Relaxed structures: UPd2Al3

In UPd2Al3, every U atom was replaced by Sc or Y. Each began in the structure of UPd2Al3, and the atoms and the lattice relaxed within its symmetry.

UPd2Al3 (P6/mmm), spin-polarized, not the ground state, relaxed in PBEsol+D3(BJ)-ATM (our DFT code):
{"group": "P6/mmm", "cell": {"a": 5.26, "c": 4.154}, "sites": [["Al", "3g", 0, 0.5, 0.5], ["Pd", "2c", "1/3", "2/3", 0], ["U", "1a", 0, 0, 0]]}

UPd2Al3 (P6/mmm), spin-polarized, not the ground state, relaxed in r2SCAN-L (VASP):
{"group": "P6/mmm", "cell": {"a": 5.389, "c": 4.259}, "sites": [["Al", "3g", 0, 0.5, 0.5], ["Pd", "2c", "1/3", "2/3", 0], ["U", "1a", 0, 0, 0]]}

UPd2Al3 (P6/mmm), spin-polarized, not the ground state, relaxed in HSE06 (our DFT code):
{"group": "P6/mmm", "cell": {"a": 5.401, "c": 4.229}, "sites": [["Al", "3g", 0, 0.5, 0.5], ["Pd", "2c", "1/3", "2/3", 0], ["U", "1a", 0, 0, 0]]}

ScPd2Al3 (P6/mmm), unstable to distortion according to a learned potential, relaxed in r2SCAN-L (VASP):
{"group": "P6/mmm", "cell": {"a": 5.24, "c": 4.193}, "sites": [["Al", "3g", 0, 0.5, 0.5], ["Pd", "2c", "1/3", "2/3", 0], ["Sc", "1a", 0, 0, 0]]}

ScPd2Al3 (P6/mmm), unstable to distortion according to a learned potential, relaxed in HSE06 (our DFT code):
{"group": "P6/mmm", "cell": {"a": 5.263, "c": 4.156}, "sites": [["Al", "3g", 0, 0.5, 0.5], ["Pd", "2c", "1/3", "2/3", 0], ["Sc", "1a", 0, 0, 0]]}

YPd2Al3 (P6/mmm), relaxed in PBEsol (our DFT code):
{"group": "P6/mmm", "cell": {"a": 5.335, "c": 4.184}, "sites": [["Al", "3g", 0, 0.5, 0.5], ["Pd", "2c", "1/3", "2/3", 0], ["Y", "1a", 0, 0, 0]]}

YPd2Al3 (P6/mmm), relaxed in PBEsol+D3(BJ)-ATM (our DFT code):
{"group": "P6/mmm", "cell": {"a": 5.28, "c": 4.155}, "sites": [["Al", "3g", 0, 0.5, 0.5], ["Pd", "2c", "1/3", "2/3", 0], ["Y", "1a", 0, 0, 0]]}

YPd2Al3 (P6/mmm), relaxed in r2SCAN-L (VASP):
{"group": "P6/mmm", "cell": {"a": 5.354, "c": 4.22}, "sites": [["Al", "3g", 0, 0.5, 0.5], ["Pd", "2c", "1/3", "2/3", 0], ["Y", "1a", 0, 0, 0]]}

YPd2Al3 (P6/mmm), held on the lattice of UPd2Al3, relaxed in PBEsol (our DFT code):
{"group": "P6/mmm", "cell": {"a": 5.315, "c": 4.185}, "sites": [["Al", "3g", 0, 0.5, 0.5], ["Pd", "2c", "1/3", "2/3", 0], ["Y", "1a", 0, 0, 0]]}

YPd2Al3 (P6/mmm), held on the lattice of UPd2Al3, relaxed in r2SCAN (VASP):
{"group": "P6/mmm", "cell": {"a": 5.377, "c": 4.234}, "sites": [["Al", "3g", 0, 0.5, 0.5], ["Pd", "2c", "1/3", "2/3", 0], ["Y", "1a", 0, 0, 0]]}

YPd2Al3 (P6/mmm), held on the lattice of UPd2Al3, relaxed in r2SCAN-L (VASP):
{"group": "P6/mmm", "cell": {"a": 5.389, "c": 4.259}, "sites": [["Al", "3g", 0, 0.5, 0.5], ["Pd", "2c", "1/3", "2/3", 0], ["Y", "1a", 0, 0, 0]]}

YPd2Al3 (P6/mmm), held on the lattice of UPd2Al3, relaxed in HSE06 (our DFT code):
{"group": "P6/mmm", "cell": {"a": 5.401, "c": 4.229}, "sites": [["Al", "3g", 0, 0.5, 0.5], ["Pd", "2c", "1/3", "2/3", 0], ["Y", "1a", 0, 0, 0]]}
